Monoclinic Hf2ZrGeSi2N8 from first principles

This crystal was derived from SnGeSiN4 (I212121; itself made from Si3N4 by substitution) by replacing Sn by Hf, then replacing 50% of the Ge by Zr in an ordered pattern.

How was it computed?
The geometry is from PBEsol (GPAW, 850 eV cutoff) under symmetry constraints. Single-point runs followed with the hybrid PBEsol0 (VASP). Values from the machine-learned potential MACE-MPA-0 follow a separate relaxation.

Computing times, on virtual CPUs of a shared server
Method | k-points | One run
PBEsol (GPAW) | 6×6×6 | 4.4 min on 8 CPUs
r2SCAN+rVV10 (VASP) | 6×6×6 | not given
PBEsol0 (VASP) | 3×3×3 | not given
MACE-MPA-0 | n/a | under 1 s on 1 CPU
One run is the wall time to compute the 14-atom cell from scratch, at fixed geometry with those k-points, plus any analysis of its bands, orbitals and charges, which differs between methods.

Where are the atoms?
The crystal is monoclinic (C2). Its primitive cell in fractional coordinates:
a, b, c = 6.076, 6.076, 5.978 Å; α, β, γ = 113.48°, 111.13°, 104.67°
N 0.0394 0.0434 0.4934
N 0.4502 0.9531 0.4352
N 0.0607 0.0195 0.0193
N 0.0002 0.5414 0.4807
N 0.9128 0.4683 0.9687
N 0.4996 0.444 0.5313
N 0.5179 0.515 0.0648
N 0.55 0.0459 0.0066
Si 0.7373 0.385 0.124
Si 0.261 0.1134 0.376
Zr 0.3008 0.5508 0.25
Ge 0.1699 0.9199 0.75
Hf 0.8034 0.2501 0.5532
Hf 0.6969 0.7503 0.9468

What is known of its stability?
At 0 K, MACE-MPA-0 finds no imaginary vibration at the zone centre.

What does the calculation predict?
Property | Method and value
Band gap (eV) | PBEsol gives 1.65, PBEsol0 gives 3.50
Formation energy (eV/atom) | PBEsol gives −1.124, MACE-MPA-0 gives −1.062
Volume per atom (Å³) | PBEsol gives 11.95, MACE-MPA-0 gives 12.29
Bulk modulus (GPa) | MACE-MPA-0 gives 159
Harmonic-mean electron mass (m_e) | PBEsol gives 0.618

In PBEsol the gap is indirect; the valence edge is mainly N p; the conduction edge is mainly Hf d and Zr d.